Relaxed structures: Ta3NbO10

Biaxial strain was applied to Ta3NbO10 in the (001) plane. Positive strain is tensile. Indices refer to the conventional cell of the ordered crystal (Cm). The atoms and the rest of the lattice relaxed, so that the only stress is the imposed one.

Ta3NbO10 (Cm), relaxed in HSE06 (VASP):
{"group": "Cm", "cell": {"a": 7.666, "b": 7.694, "c": 6.789, "beta": 106.46}, "sites": [["Nb", "2a", 0.072, 0.5, 0.7859], ["O", "2a", 0.001, 0, 0.501], ["O", "2a", 0.1567, 0, 0.1276], ["O", "2a", 0.1585, 0.5, 0.132], ["O", "2a", 0.3422, 0.5, 0.8707], ["O", "2a", 0.3429, 0, 0.8715], ["O", "2a", 0.4997, 0, 0.4995], ["O", "4b", 0.074, 0.2516, 0.7987], ["O", "4b", 0.4264, 0.2499, 0.2049], ["Ta", "2a", 0.0725, 0, 0.7918], ["Ta", "2a", 0.4263, 0.5, 0.2082], ["Ta", "2a", 0.4274, 0, 0.2046]]}

Ta3NbO10 (Cm), -1.6% biaxial strain in the (001) plane, relaxed in HSE06 (VASP):
{"group": "Cm", "cell": {"a": 7.543, "b": 7.571, "c": 6.842, "beta": 105.92}, "sites": [["Nb", "2a", 0.4222, 0, 0.2187], ["O", "2a", 0.1566, 0.5, 0.1247], ["O", "2a", 0.1581, 0, 0.1263], ["O", "2a", 0.3435, 0, 0.8727], ["O", "2a", 0.3461, 0.5, 0.8772], ["O", "2a", 0.4769, 0, 0.5013], ["O", "2a", 0.4771, 0.5, 0.4993], ["O", "4b", 0.0884, 0.2502, 0.7865], ["O", "4b", 0.4424, 0.2485, 0.2058], ["Ta", "2a", 0.0675, 0.5, 0.7938], ["Ta", "2a", 0.0682, 0, 0.7891], ["Ta", "2a", 0.4224, 0.5, 0.2122]]}

Ta3NbO10 (Cm), -1.6% biaxial strain in the (001) plane, relaxed in PBEsol (VASP):
{"group": "Cm", "cell": {"a": 7.562, "b": 7.601, "c": 6.842, "beta": 105.99}, "sites": [["Nb", "2a", 0.0783, 0.5, 0.7825], ["O", "2a", 0.0256, 0, 0.5005], ["O", "2a", 0.0265, 0.5, 0.4984], ["O", "2a", 0.1542, 0, 0.1228], ["O", "2a", 0.1564, 0.5, 0.1263], ["O", "2a", 0.3425, 0.5, 0.8747], ["O", "2a", 0.3436, 0, 0.8755], ["O", "4b", 0.0553, 0.2513, 0.794], ["O", "4b", 0.4099, 0.2498, 0.2137], ["Ta", "2a", 0.0781, 0, 0.7882], ["Ta", "2a", 0.4319, 0.5, 0.2099], ["Ta", "2a", 0.4326, 0, 0.2058]]}

Ta3NbO10 (Cm), -1.6% biaxial strain in the (001) plane, relaxed in r2SCAN (VASP):
{"group": "Cm", "cell": {"a": 7.563, "b": 7.602, "c": 6.867, "beta": 106.03}, "sites": [["Nb", "2a", 0.4224, 0, 0.2182], ["O", "2a", 0.157, 0.5, 0.1248], ["O", "2a", 0.1581, 0, 0.1262], ["O", "2a", 0.3431, 0, 0.8721], ["O", "2a", 0.3456, 0.5, 0.8762], ["O", "2a", 0.4767, 0, 0.5018], ["O", "2a", 0.477, 0.5, 0.4991], ["O", "4b", 0.0882, 0.2501, 0.7889], ["O", "4b", 0.443, 0.2488, 0.205], ["Ta", "2a", 0.0672, 0.5, 0.7935], ["Ta", "2a", 0.0677, 0, 0.7886], ["Ta", "2a", 0.4226, 0.5, 0.2119]]}

Ta3NbO10 (Cm), -0.8% biaxial strain in the (001) plane, relaxed in HSE06 (VASP):
{"group": "Cm", "cell": {"a": 7.604, "b": 7.632, "c": 6.822, "beta": 106.37}, "sites": [["Nb", "2a", 0.4259, 0, 0.2162], ["O", "2a", 0.1573, 0.5, 0.1272], ["O", "2a", 0.1585, 0, 0.1284], ["O", "2a", 0.3418, 0, 0.8694], ["O", "2a", 0.344, 0.5, 0.8741], ["O", "2a", 0.4914, 0.5, 0.499], ["O", "2a", 0.4923, 0, 0.5009], ["O", "4b", 0.0778, 0.2501, 0.7931], ["O", "4b", 0.4331, 0.2484, 0.2017], ["Ta", "2a", 0.0703, 0.5, 0.7948], ["Ta", "2a", 0.0711, 0, 0.7905], ["Ta", "2a", 0.4256, 0.5, 0.2098]]}

Ta3NbO10 (Cm), -0.8% biaxial strain in the (001) plane, relaxed in PBEsol (VASP):
{"group": "Cm", "cell": {"a": 7.623, "b": 7.662, "c": 6.819, "beta": 106.34}, "sites": [["Nb", "2a", 0.0758, 0.5, 0.785], ["O", "2a", 0.0124, 0.5, 0.4987], ["O", "2a", 0.0126, 0, 0.5009], ["O", "2a", 0.1559, 0, 0.1262], ["O", "2a", 0.1579, 0.5, 0.1301], ["O", "2a", 0.3419, 0.5, 0.872], ["O", "2a", 0.3427, 0, 0.8726], ["O", "4b", 0.0644, 0.2514, 0.7993], ["O", "4b", 0.4179, 0.2499, 0.206], ["Ta", "2a", 0.0759, 0, 0.7908], ["Ta", "2a", 0.4297, 0.5, 0.2085], ["Ta", "2a", 0.4305, 0, 0.2046]]}

Ta3NbO10 (Cm), -0.8% biaxial strain in the (001) plane, relaxed in r2SCAN (VASP):
{"group": "Cm", "cell": {"a": 7.625, "b": 7.663, "c": 6.845, "beta": 106.43}, "sites": [["Nb", "2a", 0.4254, 0, 0.2157], ["O", "2a", 0.1578, 0.5, 0.1274], ["O", "2a", 0.1586, 0, 0.1285], ["O", "2a", 0.3415, 0, 0.8686], ["O", "2a", 0.3437, 0.5, 0.8732], ["O", "2a", 0.49, 0.5, 0.4988], ["O", "2a", 0.491, 0, 0.5014], ["O", "4b", 0.0788, 0.25, 0.7954], ["O", "4b", 0.4345, 0.2488, 0.2007], ["Ta", "2a", 0.0698, 0.5, 0.7946], ["Ta", "2a", 0.0704, 0, 0.7901], ["Ta", "2a", 0.4253, 0.5, 0.2096]]}

Ta3NbO10 (Cm), +0.8% biaxial strain in the (001) plane, relaxed in HSE06 (VASP):
{"group": "Cm", "cell": {"a": 7.727, "b": 7.756, "c": 6.762, "beta": 106.63}, "sites": [["Nb", "2a", 0.0723, 0.5, 0.7875], ["O", "2a", 0.0007, 0, 0.501], ["O", "2a", 0.157, 0, 0.1289], ["O", "2a", 0.1586, 0.5, 0.1332], ["O", "2a", 0.3423, 0.5, 0.8699], ["O", "2a", 0.3426, 0, 0.8706], ["O", "2a", 0.4995, 0, 0.4998], ["O", "4b", 0.0745, 0.2516, 0.7987], ["O", "4b", 0.4262, 0.2499, 0.2038], ["Ta", "2a", 0.0728, 0, 0.7931], ["Ta", "2a", 0.4259, 0.5, 0.207], ["Ta", "2a", 0.4271, 0, 0.2037]]}

Ta3NbO10 (Cm), +0.8% biaxial strain in the (001) plane, relaxed in PBEsol (VASP):
{"group": "Cm", "cell": {"a": 7.747, "b": 7.786, "c": 6.762, "beta": 106.68}, "sites": [["Nb", "2a", 0.4273, 0, 0.2112], ["O", "2a", 0.0004, 0.5, 0.5006], ["O", "2a", 0.1577, 0, 0.1307], ["O", "2a", 0.1578, 0.5, 0.1303], ["O", "2a", 0.3413, 0, 0.8662], ["O", "2a", 0.3427, 0.5, 0.87], ["O", "2a", 0.4992, 0.5, 0.4991], ["O", "4b", 0.0744, 0.2501, 0.798], ["O", "4b", 0.4253, 0.2486, 0.1993], ["Ta", "2a", 0.0732, 0.5, 0.7971], ["Ta", "2a", 0.0743, 0, 0.794], ["Ta", "2a", 0.4268, 0.5, 0.206]]}

Ta3NbO10 (Cm), +0.8% biaxial strain in the (001) plane, relaxed in r2SCAN (VASP):
{"group": "Cm", "cell": {"a": 7.748, "b": 7.787, "c": 6.783, "beta": 106.62}, "sites": [["Nb", "2a", 0.4276, 0, 0.2122], ["O", "2a", 0.0007, 0.5, 0.5008], ["O", "2a", 0.1576, 0, 0.1304], ["O", "2a", 0.1577, 0.5, 0.1298], ["O", "2a", 0.3411, 0, 0.8659], ["O", "2a", 0.3428, 0.5, 0.8703], ["O", "2a", 0.4991, 0.5, 0.499], ["O", "4b", 0.0743, 0.25, 0.7978], ["O", "4b", 0.4253, 0.2488, 0.2], ["Ta", "2a", 0.073, 0.5, 0.7964], ["Ta", "2a", 0.074, 0, 0.7928], ["Ta", "2a", 0.4271, 0.5, 0.2068]]}

Ta3NbO10 (Cm), +1.6% biaxial strain in the (001) plane, relaxed in HSE06 (VASP):
{"group": "Cm", "cell": {"a": 7.788, "b": 7.817, "c": 6.738, "beta": 106.82}, "sites": [["Nb", "2a", 0.0727, 0.5, 0.7889], ["O", "2a", 0.0007, 0, 0.501], ["O", "2a", 0.1573, 0, 0.1301], ["O", "2a", 0.1588, 0.5, 0.1342], ["O", "2a", 0.3422, 0, 0.8698], ["O", "2a", 0.3423, 0.5, 0.8691], ["O", "2a", 0.4996, 0, 0.5001], ["O", "4b", 0.0746, 0.2517, 0.799], ["O", "4b", 0.4258, 0.2499, 0.2029], ["Ta", "2a", 0.0732, 0, 0.7944], ["Ta", "2a", 0.4255, 0.5, 0.2059], ["Ta", "2a", 0.4269, 0, 0.2027]]}

Ta3NbO10 (Cm), +1.6% biaxial strain in the (001) plane, relaxed in PBEsol (VASP):
{"group": "Cm", "cell": {"a": 7.808, "b": 7.848, "c": 6.736, "beta": 106.85}, "sites": [["Nb", "2a", 0.427, 0, 0.2097], ["O", "2a", 0.0006, 0.5, 0.5003], ["O", "2a", 0.1577, 0, 0.1317], ["O", "2a", 0.1582, 0.5, 0.1314], ["O", "2a", 0.341, 0, 0.865], ["O", "2a", 0.3423, 0.5, 0.8686], ["O", "2a", 0.4995, 0.5, 0.4991], ["O", "4b", 0.0747, 0.2501, 0.799], ["O", "4b", 0.4248, 0.2486, 0.1992], ["Ta", "2a", 0.0735, 0.5, 0.7982], ["Ta", "2a", 0.0747, 0, 0.7952], ["Ta", "2a", 0.4265, 0.5, 0.2046]]}

Ta3NbO10 (Cm), +1.6% biaxial strain in the (001) plane, relaxed in r2SCAN (VASP):
{"group": "Cm", "cell": {"a": 7.809, "b": 7.849, "c": 6.757, "beta": 106.81}, "sites": [["Nb", "2a", 0.0728, 0.5, 0.7891], ["O", "2a", 0.0007, 0, 0.501], ["O", "2a", 0.1575, 0, 0.131], ["O", "2a", 0.1591, 0.5, 0.1352], ["O", "2a", 0.3419, 0, 0.8693], ["O", "2a", 0.3425, 0.5, 0.8687], ["O", "2a", 0.4991, 0, 0.4994], ["O", "4b", 0.075, 0.2512, 0.8001], ["O", "4b", 0.4255, 0.2499, 0.2015], ["Ta", "2a", 0.0732, 0, 0.7945], ["Ta", "2a", 0.4256, 0.5, 0.2061], ["Ta", "2a", 0.4267, 0, 0.2025]]}

Ta3NbO10 (Cm), +1.6% biaxial strain in the (001) plane, other dimensions held, relaxed in HSE06 (VASP):
{"group": "Cm", "cell": {"a": 7.788, "b": 7.817, "c": 6.798, "beta": 106.71}, "sites": [["Nb", "2a", 0.4277, 0, 0.2129], ["O", "2a", 0.0003, 0.5, 0.5], ["O", "2a", 0.1575, 0.5, 0.1287], ["O", "2a", 0.1576, 0, 0.1298], ["O", "2a", 0.3411, 0, 0.8663], ["O", "2a", 0.3431, 0.5, 0.8714], ["O", "2a", 0.4992, 0.5, 0.4988], ["O", "4b", 0.0737, 0.2501, 0.7958], ["O", "4b", 0.426, 0.2483, 0.2022], ["Ta", "2a", 0.0728, 0.5, 0.7968], ["Ta", "2a", 0.0741, 0, 0.7928], ["Ta", "2a", 0.4272, 0.5, 0.2065]]}

Ta3NbO10 (Cm), +1.6% biaxial strain in the (001) plane, other dimensions held, relaxed in PBEsol (VASP):
{"group": "Cm", "cell": {"a": 7.808, "b": 7.848, "c": 6.799, "beta": 106.77}, "sites": [["Nb", "2a", 0.0726, 0.5, 0.7886], ["O", "2a", 0.0007, 0, 0.5011], ["O", "2a", 0.1573, 0, 0.1297], ["O", "2a", 0.159, 0.5, 0.1341], ["O", "2a", 0.3421, 0, 0.8704], ["O", "2a", 0.3424, 0.5, 0.8698], ["O", "2a", 0.4997, 0, 0.4995], ["O", "4b", 0.0743, 0.2514, 0.7995], ["O", "4b", 0.426, 0.2499, 0.2025], ["Ta", "2a", 0.0731, 0, 0.7944], ["Ta", "2a", 0.4257, 0.5, 0.2061], ["Ta", "2a", 0.427, 0, 0.2025]]}

Ta3NbO10 (Cm), +1.6% biaxial strain in the (001) plane, other dimensions held, relaxed in r2SCAN (VASP):
{"group": "Cm", "cell": {"a": 7.809, "b": 7.849, "c": 6.82, "beta": 106.72}, "sites": [["Nb", "2a", 0.4276, 0, 0.2125], ["O", "2a", 0.0005, 0.5, 0.5007], ["O", "2a", 0.1575, 0, 0.1301], ["O", "2a", 0.1579, 0.5, 0.1291], ["O", "2a", 0.3409, 0, 0.8655], ["O", "2a", 0.3429, 0.5, 0.8706], ["O", "2a", 0.499, 0.5, 0.4988], ["O", "4b", 0.074, 0.2501, 0.7973], ["O", "4b", 0.4259, 0.2488, 0.2011], ["Ta", "2a", 0.0729, 0.5, 0.7968], ["Ta", "2a", 0.074, 0, 0.7927], ["Ta", "2a", 0.4272, 0.5, 0.2065]]}
